Computed properties of LaScO2Se (Cmcm)

The starting structure is a calculated one from the Alexandria database (agm004988121).

How was it computed?
We optimised the atoms and lattice with plane-wave HSE06 in VASP, keeping the symmetry. For comparison we relaxed it with r2SCAN (VASP), the machine-learned potential MACE-MPA-0 and PBEsol (Quantum ESPRESSO).

Computing times, on virtual CPUs of a shared AMD EPYC server
Method | k-points | One run
HSE06 (VASP) | 3×3×3 | not given
PBEsol (Quantum ESPRESSO) | 5×5×5 | 2.9 min on 6 CPUs
r2SCAN (VASP) | 5×5×5 | not given
mBJ (VASP) | 5×5×5 | not given
HSEsol (VASP) | 3×3×3 | not given
MACE-MPA-0 | n/a | under 1 s on 1 CPU
One run is the wall time to compute the 10-atom cell from scratch, at fixed geometry with those k-points, plus any analysis of its bands, orbitals and charges, which differs between methods. Semilocal runs correct the energies, forces and stresses of HSE06 (VASP) for a coarse k-mesh, and a single run's time leaves them out.

A machine-learned potential finds that this structure, once disturbed, distorts and gains at least 16 meV per atom. The HSE06 k-mesh is coarse, which can put its gap about 0.05 eV off.

What does the calculation predict?
Property | HSE06 | r2SCAN | MACE-MPA-0 | PBEsol
Band gap (eV) | 3.12 | 2.61 | n/a | 2.13
Formation energy (eV/atom) | −3.206 | −3.307 | −3.101 | −3.056
Volume per atom (Å³) | 18.02 | 18.11 | 18.28 | 17.53

In HSE06 the gap is indirect. TASK in the program GPAW has no result, as it didn't converge within the allowed steps.

What is known of its stability?
At 0 K, MACE-MPA-0 finds it unstable against strain.

Where are the atoms?
{"space_group": "Cmcm (No. 63)", "abc_angstrom": [5.464, 12.243, 5.389], "angles": [90, 90, 90], "sites": [["O", "8e", 0.2636, 0, 0], ["Sc", "4c", 0, 0.5687, 0.25], ["Se", "4c", 0, 0.2498, 0.25], ["La", "4c", 0, 0.1116, 0.75]]}

La has 4 O at 2.40 and 4 Se at 3.18 to 3.22 Å; Sc has 4 O at 2.05 Å.